Relaxed structures: BN

The crystal structure of BN was changed from P63/mmc to wurtzite, P-6m2, Fmm2 or rocksalt. The composition was held, and the atoms and the lattice relaxed within each structure's symmetry.

BN (Fm-3m), unstable to distortion according to a learned potential, relaxed in rev-vdW-DF2 (VASP):
{"group": "Fm-3m", "cell": {"a": 3.501}, "sites": [["B", "4a", 0, 0, 0], ["N", "4b", 0, 0, 0.5]]}
